Monoclinic Ba2Cd2BiAsF2 from first principles

Ba2Cd2BiAsF2 was modelled from BaCdBiF (P4/nmm; itself made from BaCdSbF by substitution) by making a 2 + 2 superlattice of Bi and As (100) planes (on the ordered crystal's own axes).

Structure relaxed by PBE in a DFT program. Also run on that structure: the hybrid HSE06+D3(BJ)-ATM. Relaxed separately: the machine-learned potential PET-MAD-S 1.6.

Computing times, on virtual CPUs of a shared Intel Xeon (Granite Rapids) server
Method | k-points | One run
PBE | 6×3×3 | 84 s on 1 CPU
HSE06+D3(BJ)-ATM | 3×2×2 | 3.8 min on 4 CPUs
PET-MAD-S 1.6 | n/a | under 1 s on 1 CPU
One run is the wall time to compute the 16-atom cell from scratch, at fixed geometry with those k-points, plus any analysis of its bands, orbitals and charges, which differs between methods.

Spin-orbit coupling is left out of the properties listed below, though the crystal holds Bi.

The crystal is monoclinic (P21/m). Its primitive cell in fractional coordinates:
a, b, c = 4.578, 9.187, 9.82 Å; α, β, γ = 90.01°, 90°, 90°
F 0.5 0.753 0.4996
F 0.5 0.2467 0.4987
F 0 0.997 0.5004
F 0 0.5033 0.5013
Cd 0.5 0.7561 0.993
Cd 0.5 0.2396 0.0088
Cd 0 0.9939 0.007
Cd 0 0.5104 0.9912
Ba 0.5 0.9926 0.649
Ba 0.5 0.5078 0.6424
Ba 0 0.7574 0.351
Ba 0 0.2422 0.3576
As 0.5 0.9928 0.1785
As 0 0.7572 0.8215
Bi 0.5 0.5012 0.1902
Bi 0 0.2488 0.8098

At 0 K, PBE finds no imaginary vibration at the zone centre.

Property | Method and value
Band gap (eV) | PBE gives 0.40, HSE06+D3(BJ)-ATM gives 1.02
Formation energy (eV/atom) | PBE gives −1.795, PET-MAD-S 1.6 gives −2.031
Volume per atom (Å³) | PBE gives 25.81, PET-MAD-S 1.6 gives 25.14
Bulk modulus (GPa) | PBE gives 38, PET-MAD-S 1.6 gives 41
Harmonic-mean electron mass (m_e) | PBE gives 0.223
Harmonic-mean hole mass (m_e) | PBE gives 0.27

In PBE the gap is direct in this ordered cell; the valence edge is mainly Bi p; the conduction edge is mainly Cd s.